Relaxed structures: YRh2PtB

In YRh2PtB, one Y atom in 6 was replaced by Zr or La. All runs used one cell of 30 atoms, in which the atoms and the lattice relaxed.

YRh2PtB (P2/m), relaxed in r2SCAN:
{"group": "P2/m", "cell": {"a": 4.192, "b": 4.217, "c": 4.217, "beta": 90.01}, "sites": [["B", "1h", 0.5, 0.5, 0.5], ["Pt", "1f", 0, 0.5, 0.5], ["Rh", "1e", 0.5, 0.5, 0], ["Rh", "1g", 0.5, 0, 0.5], ["Y", "1a", 0, 0, 0]]}

YRh2PtB (started in P2/m), relaxed in PBEsol:
{"group": "P4/mmm", "cell": {"a": 4.189, "c": 4.172}, "sites": [["B", "1d", 0.5, 0.5, 0.5], ["Pt", "1c", 0.5, 0.5, 0], ["Rh", "2e", 0, 0.5, 0.5], ["Y", "1a", 0, 0, 0]]}

YRh2PtB (P2/m), relaxed in HSE06:
{"group": "P2/m", "cell": {"a": 4.179, "b": 4.201, "c": 4.202, "beta": 90.01}, "sites": [["B", "1h", 0.5, 0.5, 0.5], ["Pt", "1f", 0, 0.5, 0.5], ["Rh", "1e", 0.5, 0.5, 0], ["Rh", "1g", 0.5, 0, 0.5], ["Y", "1a", 0, 0, 0]]}

YRh2PtB (P2/m), relaxed in HISS:
{"group": "P2/m", "cell": {"a": 4.162, "b": 4.192, "c": 4.193, "beta": 90.01}, "sites": [["B", "1h", 0.5, 0.5, 0.5], ["Pt", "1f", 0, 0.5, 0.5], ["Rh", "1e", 0.5, 0.5, 0], ["Rh", "1g", 0.5, 0, 0.5], ["Y", "1a", 0, 0, 0]]}

Zr substituting for Y in YRh2PtB (P2/m), 1 in 6, relaxed in r2SCAN:
{"group": "C2/m", "cell": {"a": 11.892, "b": 8.413, "c": 9.371, "beta": 108.3}, "sites": [["B", "4e", 0.25, 0.25, 0], ["B", "8j", 0.0837, 0.251, 0.3345], ["Pt", "4h", 0, 0.2467, 0.5], ["Pt", "8j", 0.163, 0.2437, 0.163], ["Rh", "4f", 0.25, 0.25, 0.5], ["Rh", "4i", 0.0821, 0, 0.3248], ["Rh", "4i", 0.0828, 0.5, 0.3318], ["Rh", "4i", 0.2453, 0, 0.0016], ["Rh", "8j", 0.0808, 0.244, 0.8383], ["Y", "2b", 0, 0.5, 0], ["Y", "4i", 0.1654, 0.5, 0.6664], ["Y", "4i", 0.1682, 0, 0.6684], ["Zr", "2a", 0, 0, 0]]}

Zr substituting for Y in YRh2PtB (P2/m), 1 in 6, relaxed in PBEsol:
{"group": "C2/m", "cell": {"a": 11.822, "b": 8.359, "c": 9.326, "beta": 108.38}, "sites": [["B", "4e", 0.25, 0.25, 0], ["B", "8j", 0.0836, 0.2509, 0.3344], ["Pt", "4h", 0, 0.2468, 0.5], ["Pt", "8j", 0.163, 0.2437, 0.163], ["Rh", "4f", 0.25, 0.25, 0.5], ["Rh", "4i", 0.0821, 0, 0.3254], ["Rh", "4i", 0.0827, 0.5, 0.332], ["Rh", "4i", 0.2455, 0, 0.0015], ["Rh", "8j", 0.081, 0.2443, 0.838], ["Y", "2b", 0, 0.5, 0], ["Y", "4i", 0.1653, 0.5, 0.6663], ["Y", "4i", 0.1683, 0, 0.6683], ["Zr", "2a", 0, 0, 0]]}

Zr substituting for Y in YRh2PtB (P2/m), 1 in 6, relaxed in HSE06:
{"group": "C2/m", "cell": {"a": 11.858, "b": 8.379, "c": 9.335, "beta": 108.31}, "sites": [["B", "4e", 0.25, 0.25, 0], ["B", "8j", 0.0837, 0.2509, 0.3343], ["Pt", "4h", 0, 0.247, 0.5], ["Pt", "8j", 0.1629, 0.2436, 0.1629], ["Rh", "4f", 0.25, 0.25, 0.5], ["Rh", "4i", 0.082, 0, 0.3252], ["Rh", "4i", 0.0825, 0.5, 0.3322], ["Rh", "4i", 0.2457, 0, 0.0013], ["Rh", "8j", 0.0809, 0.2442, 0.8381], ["Y", "2b", 0, 0.5, 0], ["Y", "4i", 0.1656, 0.5, 0.6666], ["Y", "4i", 0.1682, 0, 0.6685], ["Zr", "2a", 0, 0, 0]]}

Zr substituting for Y in YRh2PtB (P2/m), 1 in 6, relaxed in HISS:
{"group": "C2/m", "cell": {"a": 11.821, "b": 8.36, "c": 9.302, "beta": 108.22}, "sites": [["B", "4e", 0.25, 0.25, 0], ["B", "8j", 0.0838, 0.2509, 0.3343], ["Pt", "4h", 0, 0.247, 0.5], ["Pt", "8j", 0.1629, 0.2436, 0.1629], ["Rh", "4f", 0.25, 0.25, 0.5], ["Rh", "4i", 0.082, 0, 0.3254], ["Rh", "4i", 0.0824, 0.5, 0.3321], ["Rh", "4i", 0.2459, 0, 0.0012], ["Rh", "8j", 0.081, 0.2443, 0.838], ["Y", "2b", 0, 0.5, 0], ["Y", "4i", 0.1656, 0.5, 0.6666], ["Y", "4i", 0.1682, 0, 0.6685], ["Zr", "2a", 0, 0, 0]]}

La substituting for Y in YRh2PtB (P2/m), 1 in 6, relaxed in r2SCAN:
{"group": "C2/m", "cell": {"a": 11.935, "b": 8.468, "c": 9.411, "beta": 108.07}, "sites": [["B", "4e", 0.25, 0.25, 0], ["B", "8j", 0.0832, 0.2496, 0.3329], ["La", "2a", 0, 0, 0], ["Pt", "4h", 0, 0.2526, 0.5], ["Pt", "8j", 0.1706, 0.2565, 0.1708], ["Rh", "4f", 0.25, 0.25, 0.5], ["Rh", "4i", 0.0837, 0.5, 0.3345], ["Rh", "4i", 0.0842, 0, 0.3377], ["Rh", "4i", 0.2475, 0.5, 0.0004], ["Rh", "8j", 0.0843, 0.2534, 0.8309], ["Y", "2b", 0, 0.5, 0], ["Y", "4i", 0.165, 0, 0.6642], ["Y", "4i", 0.167, 0.5, 0.666]]}

La substituting for Y in YRh2PtB (P2/m), 1 in 6, relaxed in PBEsol:
{"group": "C2/m", "cell": {"a": 11.863, "b": 8.408, "c": 9.362, "beta": 108.18}, "sites": [["B", "4e", 0.25, 0.25, 0], ["B", "8j", 0.0833, 0.2497, 0.3331], ["La", "2a", 0, 0, 0], ["Pt", "4h", 0, 0.2524, 0.5], ["Pt", "8j", 0.1702, 0.2559, 0.1704], ["Rh", "4f", 0.25, 0.25, 0.5], ["Rh", "4i", 0.0837, 0.5, 0.3345], ["Rh", "4i", 0.0841, 0, 0.337], ["Rh", "4i", 0.2479, 0.5, 0.0003], ["Rh", "8j", 0.0841, 0.253, 0.8313], ["Y", "2b", 0, 0.5, 0], ["Y", "4i", 0.165, 0, 0.6645], ["Y", "4i", 0.167, 0.5, 0.6662]]}

La substituting for Y in YRh2PtB (P2/m), 1 in 6, relaxed in HSE06:
{"group": "C2/m", "cell": {"a": 11.894, "b": 8.436, "c": 9.381, "beta": 108.1}, "sites": [["B", "4e", 0.25, 0.25, 0], ["B", "8j", 0.0833, 0.2498, 0.3332], ["La", "2a", 0, 0, 0], ["Pt", "4h", 0, 0.2521, 0.5], ["Pt", "8j", 0.1702, 0.2557, 0.1704], ["Rh", "4f", 0.25, 0.25, 0.5], ["Rh", "4i", 0.0837, 0.5, 0.3345], ["Rh", "4i", 0.0841, 0, 0.3373], ["Rh", "4i", 0.2478, 0.5, 0.0003], ["Rh", "8j", 0.0841, 0.253, 0.8311], ["Y", "2b", 0, 0.5, 0], ["Y", "4i", 0.1652, 0, 0.6645], ["Y", "4i", 0.1668, 0.5, 0.6661]]}

La substituting for Y in YRh2PtB (P2/m), 1 in 6, relaxed in HISS:
{"group": "C2/m", "cell": {"a": 11.859, "b": 8.418, "c": 9.349, "beta": 108.0}, "sites": [["B", "4e", 0.25, 0.25, 0], ["B", "8j", 0.0833, 0.2498, 0.3332], ["La", "2a", 0, 0, 0], ["Pt", "4h", 0, 0.2521, 0.5], ["Pt", "8j", 0.1702, 0.2558, 0.1705], ["Rh", "4f", 0.25, 0.25, 0.5], ["Rh", "4i", 0.0837, 0.5, 0.3345], ["Rh", "4i", 0.0842, 0, 0.3375], ["Rh", "4i", 0.2477, 0.5, 0.0003], ["Rh", "8j", 0.0841, 0.2531, 0.831], ["Y", "2b", 0, 0.5, 0], ["Y", "4i", 0.1652, 0, 0.6644], ["Y", "4i", 0.1668, 0.5, 0.666]]}
